Relaxed structures: GeSi3O8

In GeSi3O8, every Ge atom was replaced by C, Ti, Sn or Hf. Each began in the structure of GeSi3O8, and the atoms and the lattice relaxed within its symmetry.

CSi3O8 (C2/m), unstable to distortion according to a learned potential, relaxed in PBE (VASP):
{"group": "C2/m", "cell": {"a": 8.725, "b": 5.121, "c": 4.283, "beta": 92.24}, "sites": [["C", "2d", 0, 0.5, 0.5], ["O", "4i", 0.1479, 0, 0.1922], ["O", "4i", 0.1778, 0.5, 0.2003], ["O", "8j", 0.0848, 0.2772, 0.6854], ["Si", "2c", 0, 0, 0.5], ["Si", "4e", 0.25, 0.25, 0]]}
